Crystal record: Mg2ScNbO6 (R3)

The starting structure is a calculated one from the Alexandria database (agm004951931).

Method
We optimised the atoms and lattice with plane-wave r2SCAN in our DFT code, keeping the symmetry. We then ran the hybrid HSE06 (our DFT code) on the result. For comparison we relaxed it with PBEsol (our DFT code).

Computing times, on virtual CPUs of a shared AMD EPYC server
Method | k-points | One run
r2SCAN (our DFT code) | 7×7×7 | 67 s on 1 CPU
PBEsol (our DFT code) | 7×7×7 | 40 s on 1 CPU
r2SCAN+D3(BJ) (our DFT code) | 7×7×7 | 32 s on 1 CPU
MVS (VASP) | 7×7×7 | not given
HSE06 (our DFT code) | 4×4×4 | 51 s on 1 CPU
r2SCAN50 (our DFT code) | 4×4×4 | 1.8 min on 1 CPU
HSE06+BSE (VASP) | 5×5×5 | not given
One run is the wall time to compute the 10-atom cell from scratch, at fixed geometry with those k-points, plus any analysis of its bands, orbitals and charges, which differs between methods. The time of a method with +BSE in its name includes its semilocal bands and screening, but not the run whose gap it borrows.

Properties
Band gap (eV): r2SCAN gives 4.28, HSE06 gives 5.40, PBEsol gives 3.83
Formation energy (eV/atom): r2SCAN gives −3.199, PBEsol gives −2.992
Volume per atom (Å³): r2SCAN gives 10.97, PBEsol gives 10.93
Mean static permittivity: r2SCAN gives 19.5, PBEsol gives 20.7
Bulk modulus (GPa): PBEsol gives 164
Harmonic-mean hole mass (m_e): r2SCAN gives 2.07, PBEsol gives 2.01

In r2SCAN the gap is indirect; the valence edge is mainly O p; the conduction edge is mainly Nb d. r2SCAN50 typically makes a semiconductor's gap 2.2 eV too wide. The hybrid r2SCAN50 in our DFT code disagrees on the band gap, giving 8.86 eV. Excitons were added by the Bethe-Salpeter equation (HSE06+BSE, in VASP), on PBEsol bands moved rigidly to the gap of HSE06. In tests, such excitons' binding energies lay up to 35% above those of published calculations. The ions are held still. In a polar crystal their screening weakens the real binding, at times severalfold if it is well under 1 eV. The equation's k-mesh and limited bands can put its refractive index 5% off, or 10% near the absorption edge. HSE06's gap is often 1 to 3 eV too narrow in a wide-gap crystal, and about 1 eV in a thin film, which puts the excitons too low by as much, and an index up to 15% too high. In HSE06+BSE, the lowest direct exciton's binding energy is 1.07 eV, the lowest bright exciton's energy is 4.44 eV and the mean refractive index at 589 nm is 2.18. The binding energy counts from the smallest direct gap, and that exciton is bright.

Stability
At 0 K, r2SCAN finds no imaginary vibration at the zone centre.

Structure
data_Mg2ScNbO6
_symmetry_space_group_name_H-M 'R3'
_symmetry_Int_Tables_number 146
_cell_length_a 5.202
_cell_length_b 5.202
_cell_length_c 14.048
_cell_angle_alpha 90
_cell_angle_beta 90
_cell_angle_gamma 120
loop_
_atom_site_label
_atom_site_fract_x
_atom_site_fract_y
_atom_site_fract_z
O1 0.0324 0.3447 0.2692
O2 0.2968 0.2932 0.1064
Mg1 0 0 0.9995
Mg2 0 0 0.4964
Sc1 0 0 0.7113
Nb1 0 0 0.2069

Mg has 6 O at 2.02 to 2.20 Å; Sc has 6 O at 2.02 to 2.23 Å; Nb has 6 O at 1.92 to 2.09 Å.